Relaxed structures: ScAlCO

A uniaxial stress strained ScAlCO along [1-100]. Positive strain is tensile. The atoms and the rest of the lattice relaxed, so that the only stress is the imposed one.

ScAlCO (P63mc), relaxed in r2SCAN (VASP):
{"group": "P6_3mc", "cell": {"a": 3.248, "c": 10.193}, "sites": [["Al", "2a", 0, 0, 0.2167], ["C", "2b", "1/3", "2/3", 0.6384], ["O", "2a", 0, 0, 0.3928], ["Sc", "2b", "1/3", "2/3", 0]]}

ScAlCO (P63mc), -1.6% uniaxial strain along [1-100], relaxed in r2SCAN (VASP):
{"group": "Cmc2_1", "cell": {"a": 3.257, "b": 5.536, "c": 10.229}, "sites": [["Al", "4a", 0, 0.0004, 0.2831], ["C", "4a", 0, 0.3347, 0.3617], ["O", "4a", 0, 0.0016, 0.6077], ["Sc", "4a", 0, 0.3344, 0.9996]]}

ScAlCO (P63mc), -1.6% uniaxial strain along [1-100], relaxed in PBEsol (VASP):
{"group": "Cmc2_1", "cell": {"a": 3.246, "b": 5.516, "c": 10.197}, "sites": [["Al", "4a", 0, 0.0002, 0.2832], ["C", "4a", 0, 0.3346, 0.363], ["O", "4a", 0, 0.0018, 0.6065], ["Sc", "4a", 0, 0.3342, 0.9994]]}

ScAlCO (P63mc), -0.8% uniaxial strain along [1-100], relaxed in r2SCAN (VASP):
{"group": "Cmc2_1", "cell": {"a": 3.252, "b": 5.581, "c": 10.211}, "sites": [["Al", "4a", 0, 0.0003, 0.2832], ["C", "4a", 0, 0.334, 0.3616], ["O", "4a", 0, 0.0007, 0.6075], ["Sc", "4a", 0, 0.3339, 0.9998]]}

ScAlCO (P63mc), -0.8% uniaxial strain along [1-100], relaxed in PBEsol (VASP):
{"group": "Cmc2_1", "cell": {"a": 3.241, "b": 5.561, "c": 10.178}, "sites": [["Al", "4a", 0, 0.0001, 0.2834], ["C", "4a", 0, 0.334, 0.3629], ["O", "4a", 0, 0.0008, 0.6062], ["Sc", "4a", 0, 0.3338, 0.9996]]}

ScAlCO (P63mc), +0.8% uniaxial strain along [1-100], relaxed in r2SCAN (VASP):
{"group": "Cmc2_1", "cell": {"a": 3.243, "b": 5.671, "c": 10.175}, "sites": [["Al", "4a", 0, 0.0004, 0.2834], ["C", "4a", 0, 0.3326, 0.8614], ["O", "4a", 0, 0.0006, 0.607], ["Sc", "4a", 0, 0.3326, 0.5002]]}

ScAlCO (P63mc), +0.8% uniaxial strain along [1-100], relaxed in PBEsol (VASP):
{"group": "Cmc2_1", "cell": {"a": 3.232, "b": 5.651, "c": 10.139}, "sites": [["Al", "4a", 0, 0.0002, 0.2836], ["C", "4a", 0, 0.3326, 0.8627], ["O", "4a", 0, 0.0007, 0.6057], ["Sc", "4a", 0, 0.3327, 0.5001]]}

ScAlCO (P63mc), +1.6% uniaxial strain along [1-100], relaxed in r2SCAN (VASP):
{"group": "Cmc2_1", "cell": {"a": 3.239, "b": 5.716, "c": 10.157}, "sites": [["Al", "4a", 0, 0.0008, 0.2835], ["C", "4a", 0, 0.3318, 0.8613], ["O", "4a", 0, 0.001, 0.6068], ["Sc", "4a", 0, 0.3318, 0.5005]]}

ScAlCO (P63mc), +1.6% uniaxial strain along [1-100], relaxed in PBEsol (VASP):
{"group": "Cmc2_1", "cell": {"a": 3.228, "b": 5.695, "c": 10.119}, "sites": [["Al", "4a", 0, 0.0006, 0.2838], ["C", "4a", 0, 0.3319, 0.8625], ["O", "4a", 0, 0.0013, 0.6055], ["Sc", "4a", 0, 0.332, 0.5003]]}

ScAlCO (P63mc), +1.6% uniaxial strain along [1-100], other dimensions held, relaxed in r2SCAN (VASP):
{"group": "Cmc2_1", "cell": {"a": 3.248, "b": 5.716, "c": 10.193}, "sites": [["Al", "4a", 0, 0.0007, 0.2835], ["C", "4a", 0, 0.3321, 0.8614], ["O", "4a", 0, 0.0008, 0.6069], ["Sc", "4a", 0, 0.332, 0.5003]]}

ScAlCO (P63mc), +1.6% uniaxial strain along [1-100], other dimensions held, relaxed in PBEsol (VASP):
{"group": "Cmc2_1", "cell": {"a": 3.236, "b": 5.695, "c": 10.158}, "sites": [["Al", "4a", 0, 0.0005, 0.2837], ["C", "4a", 0, 0.3321, 0.8626], ["O", "4a", 0, 0.001, 0.6057], ["Sc", "4a", 0, 0.3321, 0.5001]]}
